Hexagonal Ca3CuAl3Ge2 from first principles

Ca3CuAl3Ge2 was built from Ca3ZnAl3Ge2 (P-62m) by replacing Zn by Cu.

How was it computed?
Structure relaxed by r2SCAN in our DFT code. Relaxed separately: PBEsol (our DFT code) and AM05 (VASP).

Computing times, on virtual CPUs of a shared AMD EPYC server
Method | k-points | One run
r2SCAN (our DFT code) | 6×6×8 | 55 s on 1 CPU
PBEsol (our DFT code) | 6×6×8 | 39 s on 1 CPU
AM05 (VASP) | 6×6×8 | not given
HSE06 (our DFT code) | 6×6×8 | 59 s on 8 CPUs
One run is the wall time to compute the 9-atom cell from scratch, at fixed geometry with those k-points, plus any analysis of its bands, orbitals and charges, which differs between methods.

The resistivity is only the part that phonons cause in a perfect, ordered crystal, by the Boltzmann equation with harmonic phonons and no thermal expansion. In tests, half of 74 compounds measured 1.1 to 2 times r2SCAN's value, or 1.2 to 2.1 times PBEsol's, in part from their defects. A quarter measured more, carbides often several times as much, and a few about a third less than was computed. The mean over directions is the inverse of the mean conductivity, and is near a polycrystal's value. The density of states is a broadened average over interpolated bands, and can be 20% or more from the value at the Fermi level itself.

Where are the atoms?
data_Ca3CuAl3Ge2
_symmetry_space_group_name_H-M 'P-62m'
_symmetry_Int_Tables_number 189
_cell_length_a 6.966
_cell_length_b 6.966
_cell_length_c 4.336
_cell_angle_alpha 90
_cell_angle_beta 90
_cell_angle_gamma 120
loop_
_atom_site_label
_atom_site_fract_x
_atom_site_fract_y
_atom_site_fract_z
Al1 0 0.7679 0.5
Ca1 0 0.4196 0
Cu1 0 0 0
Ge1 0.3333 0.6667 0.5

What does the calculation predict?
Property | r2SCAN | PBEsol | AM05
Formation energy (eV/atom) | −0.534 | −0.510 | −0.462
Volume per atom (Å³) | 20.24 | 19.81 | 19.88
Resistivity from phonons at 300 K (mean over directions), in μΩ cm | 29.8 | 30.4 | n/a
Bulk modulus (GPa) | n/a | 65 | n/a
Density of states at E_F (states/eV per atom) | 0.20 | 0.23 | 0.24
Shear modulus (GPa) | n/a | 53 | n/a

It has no band gap in r2SCAN. It has none in HSE06 either.

What is known of its stability?
At 0 K, r2SCAN finds no imaginary vibration in a supercell of 108 atoms.